Relaxed structures: BaCdP2O7

In BaCdP2O7, one O atom in 28 (site 2 of 7) was replaced by N, F or S. All runs used one cell of 44 atoms, in which the atoms and the lattice relaxed.

BaCdP2O7 (P-1), relaxed in HSE06:
{"group": "P-1", "cell": {"a": 5.681, "b": 7.09, "c": 7.691, "alpha": 78.43, "beta": 89.42, "gamma": 86.17}, "sites": [["Ba", "2i", 0.2364, 0.2351, 0.4383], ["Cd", "2i", 0.2091, 0.3463, 0.9004], ["O", "2i", 0.07, 0.609, 0.3134], ["O", "2i", 0.094, 0.6875, 0.8937], ["O", "2i", 0.2314, 0.0275, 0.7903], ["O", "2i", 0.2683, 0.8713, 0.1051], ["O", "2i", 0.2721, 0.8611, 0.4324], ["O", "2i", 0.4727, 0.2601, 0.1178], ["O", "2i", 0.4886, 0.3931, 0.6908], ["P", "2i", 0.2819, 0.8317, 0.9053], ["P", "2i", 0.2824, 0.7331, 0.2973]]}

BaCdP2O7 (P-1), relaxed in PBEsol:
{"group": "P-1", "cell": {"a": 5.643, "b": 7.031, "c": 7.625, "alpha": 78.57, "beta": 89.61, "gamma": 86.35}, "sites": [["Ba", "2i", 0.2354, 0.236, 0.4381], ["Cd", "2i", 0.2102, 0.3468, 0.9009], ["O", "2i", 0.0659, 0.6073, 0.3158], ["O", "2i", 0.0892, 0.6874, 0.8908], ["O", "2i", 0.2297, 0.0327, 0.7874], ["O", "2i", 0.2682, 0.8755, 0.1062], ["O", "2i", 0.2749, 0.8604, 0.4389], ["O", "2i", 0.4715, 0.2604, 0.1206], ["O", "2i", 0.4872, 0.398, 0.6889], ["P", "2i", 0.2808, 0.8337, 0.9036], ["P", "2i", 0.2826, 0.7322, 0.2999]]}

N substituting for O (site 2 of 7) in BaCdP2O7 (P-1), 1 in 28, spin-polarized, relaxed in HSE06:
44
Lattice="-5.2294 7.0594 -0.0111 -6.1713 -7.1619 -0.0595 -0.3836 -5.5347 7.5288" pbc="T T T"
O -6.575 -4.746 0.727
Cd -7.017 -2.342 0.74
O -4.221 -0.778 0.743
P -7.239 1.264 0.676
P -1.532 1.363 0.706
Cd -6.551 4.804 0.692
O -9.866 -0.826 0.753
O -8.591 1.952 0.843
O -6.093 2.278 0.784
O -2.892 2.029 0.859
O -7.054 0.046 1.54
O -1.311 0.171 1.59
P -9.863 -1.507 2.211
P -4.164 -1.462 2.188
O -11.128 -2.354 2.323
O -8.62 -2.381 2.311
O -5.408 -2.345 2.315
O -2.9 -2.308 2.264
O -4.623 -7.443 3.23
O -4.173 -0.353 3.21
Ba -4.664 -4.789 3.276
Ba -4.224 2.316 3.277
Ba -7.596 -7.972 4.149
O -7.656 -5.327 4.239
Ba -7.12 -0.861 4.168
O -7.096 1.806 4.266
O -6.79 -10.423 5.113
O -6.385 -3.337 5.087
P -7.637 -4.199 5.24
O -8.895 -3.343 5.157
O -3.13 -3.267 5.16
P -1.878 -4.126 5.282
O -10.516 -5.867 5.854
O -4.787 -5.674 5.91
O -8.85 -7.639 6.626
O -3.231 -7.58 6.569
Cd -5.218 -10.269 6.747
O -5.711 -7.932 6.678
O -7.586 -4.86 6.698
O -1.86 -4.787 6.739
Cd -4.772 -3.281 6.72
P -10.21 -6.985 6.795
P -4.571 -6.892 6.762
N -5.225 -0.957 6.806

N substituting for O (site 2 of 7) in BaCdP2O7 (P-1), 1 in 28, spin-polarized, relaxed in PBEsol:
44
Lattice="-5.191 7.005 -0.0075 -6.1109 -7.0955 -0.0249 -0.3997 -5.5024 7.4766" pbc="T T T"
P -7.165 1.244 0.703
P -1.521 1.345 0.712
Cd -6.485 4.758 0.684
O -6.495 -4.689 0.773
Cd -6.963 -2.31 0.764
O -9.78 -0.788 0.801
O -4.185 -0.735 0.762
O -6.006 2.267 0.811
O -8.52 1.945 0.88
O -2.889 2.021 0.871
O -6.974 0.02 1.577
O -1.295 0.143 1.6
P -4.116 -1.454 2.204
O -8.532 -2.395 2.348
O -5.373 -2.336 2.338
O -2.851 -2.323 2.259
P -9.774 -1.497 2.259
O -11.054 -2.34 2.376
O -4.107 -0.351 3.248
Ba -4.211 2.296 3.248
O -4.56 -7.381 3.293
Ba -4.636 -4.757 3.264
Ba -7.523 -7.917 4.156
O -7.633 -5.301 4.188
Ba -7.029 -0.863 4.189
O -7.074 1.787 4.197
O -6.323 -3.322 5.046
O -6.719 -10.332 5.097
O -8.846 -3.295 5.138
O -3.131 -3.208 5.112
P -7.592 -4.177 5.208
P -1.884 -4.094 5.229
O -10.448 -5.759 5.863
O -4.768 -5.587 5.871
O -3.223 -7.537 6.517
O -5.72 -7.86 6.627
O -8.814 -7.611 6.596
Cd -5.181 -10.186 6.734
P -4.56 -6.823 6.719
O -7.535 -4.866 6.667
O -1.87 -4.786 6.686
Cd -4.75 -3.218 6.675
N -5.259 -0.933 6.677
P -10.177 -6.933 6.78

N substituting for O (site 2 of 7) in BaCdP2O7 (P-1), 1 in 28, spin-polarized, relaxed in r2SCAN:
44
Lattice="-5.2387 7.0335 -0.0089 -6.1243 -7.0927 -0.0395 -0.3761 -5.506 7.5034" pbc="T T T"
P -7.2 1.271 0.685
P -1.525 1.344 0.705
Cd -6.56 4.785 0.696
O -6.51 -4.703 0.758
Cd -7.004 -2.311 0.753
O -9.839 -0.762 0.789
O -4.213 -0.74 0.763
O -6.046 2.285 0.793
O -8.546 1.974 0.852
O -2.879 2.029 0.855
O -7.02 0.051 1.552
O -1.317 0.143 1.587
P -9.84 -1.474 2.238
P -4.157 -1.448 2.204
O -8.607 -2.369 2.322
O -5.414 -2.316 2.329
O -2.906 -2.32 2.265
O -4.991 4.783 2.378
O -4.147 -0.349 3.241
Ba -4.227 2.313 3.249
O -4.581 -7.4 3.276
Ba -4.638 -4.75 3.254
Ba -7.541 -7.904 4.174
O -7.638 -5.266 4.207
Ba -7.084 -0.843 4.196
O -7.104 1.826 4.225
O -6.712 -10.335 5.111
O -6.324 -3.308 5.069
O -3.097 -3.205 5.148
P -7.594 -4.148 5.222
O -8.833 -3.259 5.153
P -1.86 -4.091 5.255
O -10.462 -5.727 5.879
O -4.758 -5.6 5.902
O -8.84 -7.568 6.624
O -3.228 -7.537 6.56
Cd -5.158 -10.2 6.739
O -5.712 -7.857 6.655
O -7.544 -4.831 6.677
O -1.847 -4.778 6.707
Cd -4.745 -3.233 6.695
N -5.263 -0.896 6.723
P -10.19 -6.885 6.794
P -4.56 -6.827 6.751

F substituting for O (site 2 of 7) in BaCdP2O7 (P-1), 1 in 28, spin-polarized, relaxed in HSE06:
44
Lattice="-5.056 7.1631 -0.0553 -6.3543 -7.5431 0.1606 -0.6401 -5.8572 7.5636" pbc="T T T"
Cd -6.446 4.153 0.674
Cd -7.015 -2.585 0.842
O -10.099 -1.257 0.84
O -4.261 -0.971 0.848
P -7.301 0.978 0.839
P -7.802 -6.036 0.918
O -6.729 -4.905 0.892
O -2.852 2.081 0.903
O -8.603 1.755 0.997
O -6.08 1.833 1.189
O -7.281 -0.35 1.546
O -7.463 -7.094 1.909
O -2.833 -2.414 2.346
P -9.942 -1.917 2.325
P -4.147 -1.655 2.301
O -8.656 -2.71 2.359
O -5.363 -2.576 2.446
O -11.174 -2.788 2.509
O -4.866 -7.92 3.35
O -4.175 -0.517 3.294
Ba -4.275 2.189 3.29
Ba -5.052 -5.203 3.391
Ba -7.243 -1.136 4.237
Ba -7.708 -8.405 4.272
O -7.919 -5.698 4.41
O -7.088 1.548 4.371
O -6.624 -3.706 5.213
O -0.985 -3.451 5.184
O -9.13 -3.684 5.317
O -3.505 -3.749 5.261
P -7.888 -4.556 5.391
P -2.151 -4.433 5.364
O -5.099 -6.181 6.055
O -10.544 -6.011 6.189
F -5.171 -0.684 6.217
O -9.116 -8.082 6.709
O -3.493 -8.043 6.685
O -5.977 -8.457 6.817
O -7.798 -5.236 6.842
Cd -5.658 -10.84 6.922
P -4.847 -7.398 6.905
P -10.37 -7.296 6.9
O -2.015 -5.032 6.858
Cd -5.073 -3.865 6.909

F substituting for O (site 2 of 7) in BaCdP2O7 (P-1), 1 in 28, spin-polarized, relaxed in PBEsol:
44
Lattice="-5.0411 7.1079 -0.0578 -6.2905 -7.4532 0.1647 -0.6212 -5.8032 7.5134" pbc="T T T"
Cd -6.43 4.142 0.671
Cd -6.969 -2.563 0.836
O -10.009 -1.167 0.847
P -7.248 0.983 0.835
P -7.728 -5.99 0.928
O -6.636 -4.859 0.918
O -4.225 -0.92 0.852
O -2.841 2.065 0.922
O -8.55 1.779 1.006
O -6.003 1.843 1.164
O -7.221 -0.346 1.562
O -7.394 -7.074 1.907
P -9.869 -1.868 2.329
P -4.123 -1.624 2.313
O -8.587 -2.691 2.365
O -5.349 -2.552 2.449
O -2.804 -2.396 2.373
O -11.12 -2.735 2.496
O -4.162 -0.48 3.318
Ba -4.25 2.199 3.268
O -4.804 -7.82 3.378
Ba -4.991 -5.13 3.372
Ba -7.174 -1.106 4.199
Ba -7.621 -8.299 4.266
O -7.839 -5.612 4.325
O -7.064 1.555 4.281
O -0.944 -3.397 5.135
O -3.483 -3.667 5.211
O -6.545 -3.619 5.184
P -7.82 -4.479 5.335
P -2.128 -4.376 5.305
O -9.068 -3.596 5.259
O -5.065 -6.085 5.994
O -10.475 -5.929 6.104
F -5.178 -0.71 6.204
O -3.431 -7.951 6.618
O -9.032 -8.015 6.651
O -5.934 -8.376 6.76
P -10.286 -7.208 6.847
O -7.748 -5.208 6.781
O -1.995 -5.016 6.796
Cd -5.582 -10.724 6.886
P -4.795 -7.309 6.851
Cd -5.022 -3.844 6.873

F substituting for O (site 2 of 7) in BaCdP2O7 (P-1), 1 in 28, spin-polarized, relaxed in r2SCAN:
44
Lattice="-5.078 7.1248 -0.0577 -6.2882 -7.4369 0.1442 -0.5926 -5.7932 7.5402" pbc="T T T"
Cd -6.461 4.16 0.666
Cd -7.01 -2.567 0.823
O -10.065 -1.149 0.834
P -7.256 0.993 0.812
P -7.728 -5.984 0.9
O -6.637 -4.865 0.899
O -4.249 -0.909 0.852
O -2.831 2.062 0.904
O -8.54 1.806 0.967
O -6.016 1.825 1.171
O -7.269 -0.337 1.521
O -7.419 -7.073 1.871
O -8.657 -2.675 2.338
O -2.848 -2.409 2.346
P -9.923 -1.842 2.312
P -4.148 -1.62 2.3
O -4.884 4.743 2.339
O -5.377 -2.532 2.428
O -4.176 -0.494 3.313
Ba -4.241 2.217 3.27
O -4.805 -7.819 3.357
Ba -4.937 -5.106 3.368
Ba -7.205 -1.094 4.216
Ba -7.648 -8.288 4.276
O -7.834 -5.58 4.342
O -7.096 1.603 4.309
O -6.513 -3.613 5.176
O -0.9 -3.402 5.168
P -7.789 -4.451 5.343
P -2.094 -4.356 5.336
O -9.016 -3.551 5.279
O -3.424 -3.62 5.255
O -5.027 -6.054 6.027
O -10.446 -5.867 6.144
F -5.205 -0.618 6.21
O -9.071 -7.98 6.679
O -3.428 -7.927 6.665
O -5.918 -8.332 6.78
O -7.709 -5.165 6.787
O -1.964 -5.002 6.816
Cd -5.529 -10.68 6.892
P -4.781 -7.274 6.88
P -10.301 -7.152 6.869
Cd -5.009 -3.772 6.894
